Relaxed structures: In3AlAs2Sb2

In In3AlAs2Sb2, one Sb atom in 8 (site 1 of 4) was replaced by Si, Ge or Se. All runs used one cell of 32 atoms, in which the atoms and the lattice relaxed.

In3AlAs2Sb2 (Cm), relaxed in r2SCAN:
{"group": "Cm", "cell": {"a": 28.832, "b": 4.412, "c": 7.636, "beta": 95.2}, "sites": [["Al", "2a", 0.2206, 0, 0.4254], ["Al", "2a", 0.3375, 0, 0.7762], ["As", "2a", 0.0047, 0, 0.9999], ["As", "2a", 0.1252, 0.5, 0.8704], ["As", "2a", 0.2508, 0, 0.7414], ["As", "2a", 0.4981, 0, 0.5008], ["In", "2a", 0.09, 0.5, 0.5401], ["In", "2a", 0.097, 0, 0.0236], ["In", "2a", 0.2176, 0.5, 0.8908], ["In", "2a", 0.3434, 0.5, 0.2803], ["In", "2a", 0.4705, 0.5, 0.6624], ["In", "2a", 0.4741, 0, 0.152], ["Sb", "2a", 0.1281, 0, 0.383], ["Sb", "2a", 0.2459, 0.5, 0.2586], ["Sb", "2a", 0.3717, 0.5, 0.6389], ["Sb", "2a", 0.3755, 0, 0.1064]]}

In3AlAs2Sb2 (Cm), relaxed in PBEsol:
{"group": "Cm", "cell": {"a": 28.733, "b": 4.391, "c": 7.613, "beta": 95.2}, "sites": [["Al", "2a", 0.2207, 0, 0.4255], ["Al", "2a", 0.3375, 0, 0.7766], ["As", "2a", 0.0048, 0, 0.9998], ["As", "2a", 0.1252, 0.5, 0.8699], ["As", "2a", 0.2506, 0, 0.7422], ["As", "2a", 0.4979, 0, 0.5004], ["In", "2a", 0.0897, 0.5, 0.54], ["In", "2a", 0.097, 0, 0.0236], ["In", "2a", 0.2175, 0.5, 0.8904], ["In", "2a", 0.3433, 0.5, 0.2809], ["In", "2a", 0.4706, 0.5, 0.6627], ["In", "2a", 0.4743, 0, 0.152], ["Sb", "2a", 0.128, 0, 0.3826], ["Sb", "2a", 0.2459, 0.5, 0.2575], ["Sb", "2a", 0.3719, 0.5, 0.6391], ["Sb", "2a", 0.3757, 0, 0.1065]]}

Si substituting for Sb (site 1 of 4) in In3AlAs2Sb2 (Cm), 1 in 8, relaxed in r2SCAN:
32
Lattice="-0.702 4.3509 7.5881 0.7022 4.3513 -7.5884 -14.4168 -2.1757 0.0598" pbc="T T T"
Sb -6.752 4.344 -5.594
In -3.951 4.169 -5.495
Sb -10.283 2.177 -4.646
Al -7.652 2.176 -4.313
In -11.527 4.36 -3.432
Sb -3.439 4.363 -2.737
In -0.612 4.332 -2.553
As -6.995 2.174 -1.921
Al -4.514 2.176 -1.66
Al -4.492 6.527 -1.544
As -10.728 -0.001 -0.95
As -10.707 4.351 -0.942
In -8.078 -0.004 -0.782
In -8.063 4.355 -0.779
As -14.301 2.203 0.067
As -14.307 6.498 0.064
In -11.666 2.179 0.232
In -11.673 6.522 0.226
Si -3.658 6.526 0.773
Sb -3.685 2.175 0.869
In -0.869 2.176 1.132
In -1.077 6.526 1.109
Sb -7.452 4.359 1.997
In -4.652 4.533 2.093
Sb -10.943 2.174 2.943
Al -8.302 2.175 3.291
As -0.427 6.524 3.743
As -0.417 2.179 3.786
In -12.241 4.342 4.139
Sb -4.145 4.339 4.851
In -1.323 4.37 5.036
As -7.67 2.177 5.685

Si substituting for Sb (site 1 of 4) in In3AlAs2Sb2 (Cm), 1 in 8, relaxed in PBEsol:
32
Lattice="-0.6987 4.3301 7.5674 0.699 4.3305 -7.5677 -14.3503 -2.1654 0.0597" pbc="T T T"
Sb -6.721 4.323 -5.589
In -3.933 4.145 -5.48
Sb -10.235 2.167 -4.633
Al -7.612 2.166 -4.297
In -11.484 4.34 -3.426
Sb -3.42 4.345 -2.736
In -0.608 4.312 -2.542
As -6.961 2.164 -1.908
Al -4.484 2.165 -1.65
Al -4.466 6.495 -1.535
As -10.682 -0.001 -0.952
As -10.662 4.33 -0.944
In -8.045 -0.004 -0.784
In -8.03 4.334 -0.782
As -14.236 2.194 0.068
As -14.241 6.466 0.065
In -11.61 2.168 0.234
In -11.616 6.491 0.228
Si -3.632 6.495 0.773
Sb -3.67 2.166 0.876
In -0.867 2.165 1.127
In -1.065 6.494 1.11
Sb -7.419 4.338 1.982
In -4.632 4.517 2.088
Sb -10.889 2.162 2.934
Al -8.256 2.165 3.285
As -0.433 6.492 3.731
As -0.427 2.168 3.772
In -12.19 4.32 4.124
Sb -4.124 4.315 4.832
In -1.316 4.349 5.026
As -7.634 2.167 5.678

Ge substituting for Sb (site 1 of 4) in In3AlAs2Sb2 (Cm), 1 in 8, relaxed in r2SCAN:
32
Lattice="-0.705 4.3492 7.599 0.7051 4.3495 -7.5992 -14.4417 -2.1749 0.0633" pbc="T T T"
Sb -6.773 4.342 -5.602
In -3.975 4.18 -5.485
Sb -10.303 2.176 -4.647
Al -7.672 2.175 -4.318
In -11.546 4.357 -3.433
Sb -3.439 4.356 -2.734
In -0.61 4.333 -2.554
As -7.006 2.174 -1.925
Al -4.528 2.175 -1.657
Al -4.514 6.523 -1.579
As -10.738 -0.001 -0.949
As -10.725 4.35 -0.94
In -8.09 -0.004 -0.784
In -8.08 4.353 -0.782
As -14.317 2.197 0.069
As -14.321 6.501 0.067
In -11.681 2.176 0.235
In -11.685 6.522 0.232
Ge -3.652 6.524 0.752
Sb -3.687 2.175 0.87
In -0.866 2.175 1.138
In -1.044 6.523 1.119
Sb -7.477 4.356 1.999
In -4.679 4.52 2.115
Sb -10.972 2.173 2.95
Al -8.333 2.174 3.292
As -0.417 2.177 3.794
As -0.423 6.521 3.758
In -12.26 4.341 4.151
Sb -4.148 4.342 4.866
In -1.322 4.366 5.046
As -7.693 2.175 5.685

Ge substituting for Sb (site 1 of 4) in In3AlAs2Sb2 (Cm), 1 in 8, relaxed in PBEsol:
32
Lattice="-0.701 4.3317 7.5792 0.7012 4.3323 -7.5796 -14.3717 -2.1662 0.0622" pbc="T T T"
Sb -6.742 4.325 -5.596
In -3.953 4.159 -5.474
Sb -10.254 2.168 -4.635
Al -7.629 2.167 -4.304
In -11.499 4.341 -3.427
Sb -3.421 4.34 -2.736
In -0.604 4.317 -2.544
As -6.973 2.165 -1.913
Al -4.498 2.166 -1.649
Al -4.488 6.497 -1.577
As -10.69 -0.001 -0.95
As -10.679 4.333 -0.942
In -8.053 -0.002 -0.785
In -8.045 4.334 -0.783
As -14.249 2.189 0.07
As -14.253 6.474 0.068
In -11.621 2.167 0.235
In -11.626 6.497 0.233
Ge -3.624 6.498 0.747
Sb -3.671 2.167 0.875
In -0.862 2.166 1.135
In -1.027 6.497 1.122
Sb -7.443 4.338 1.986
In -4.655 4.506 2.106
Sb -10.918 2.163 2.941
Al -8.285 2.165 3.286
As -0.429 6.495 3.748
As -0.427 2.169 3.781
In -12.205 4.323 4.138
Sb -4.127 4.323 4.844
In -1.314 4.348 5.037
As -7.659 2.166 5.679

Se substituting for Sb (site 1 of 4) in In3AlAs2Sb2 (Cm), 1 in 8, relaxed in r2SCAN:
32
Lattice="-0.6922 4.4199 7.6051 0.6904 4.4178 -7.6041 -14.3838 -2.2065 0.042" pbc="T T T"
Sb -6.816 4.402 -5.63
In -4.026 4.437 -5.466
Sb -10.292 2.209 -4.669
Al -7.659 2.208 -4.339
As 0.252 2.206 -3.805
In -11.46 4.429 -3.466
Sb -3.423 4.415 -2.713
In -0.584 4.425 -2.566
As -7.015 2.206 -1.947
Al -4.549 2.208 -1.709
Al -4.488 6.631 -1.618
As -10.737 0.002 -0.955
As -10.699 4.42 -0.951
In -8.082 -0.001 -0.828
In -8.053 4.419 -0.82
As -14.277 2.21 0.047
As -14.294 6.631 0.039
In -11.608 2.223 0.224
In -11.631 6.617 0.205
Sb -3.632 2.211 0.784
Se -3.705 6.634 0.795
In -0.82 2.208 1.175
In -0.833 6.627 1.156
Sb -7.494 4.44 1.979
In -4.707 4.408 2.135
Sb -10.92 2.215 2.954
Al -8.265 2.215 3.28
As -0.393 2.212 3.813
In -12.18 4.414 4.123
Sb -4.118 4.426 4.889
In -1.287 4.411 5.034
As -7.648 2.214 5.698

Se substituting for Sb (site 1 of 4) in In3AlAs2Sb2 (Cm), 1 in 8, relaxed in PBEsol:
32
Lattice="-0.6865 4.4022 7.5745 0.685 4.4012 -7.574 -14.309 -2.1984 0.0384" pbc="T T T"
Sb -6.785 4.383 -5.617
In -4.004 4.422 -5.449
Sb -10.243 2.2 -4.655
Al -7.619 2.199 -4.323
As 0.244 2.197 -3.792
In -11.403 4.414 -3.461
Sb -3.402 4.398 -2.705
In -0.577 4.407 -2.554
As -6.99 2.197 -1.932
Al -4.529 2.2 -1.707
Al -4.458 6.605 -1.605
As -10.693 0.002 -0.959
As -10.648 4.402 -0.955
In -8.051 -0.002 -0.828
In -8.016 4.403 -0.821
As -14.199 2.202 0.046
As -14.219 6.604 0.036
In -11.54 2.216 0.226
In -11.567 6.589 0.202
Sb -3.604 2.202 0.774
Se -3.674 6.608 0.806
In -0.838 6.601 1.149
In -0.809 2.2 1.171
Sb -7.458 4.424 1.961
In -4.68 4.389 2.122
Sb -10.852 2.206 2.941
Al -8.204 2.205 3.268
As -0.395 2.205 3.798
In -12.119 4.394 4.094
Sb -4.094 4.408 4.865
In -1.279 4.395 5.016
As -7.609 2.206 5.686
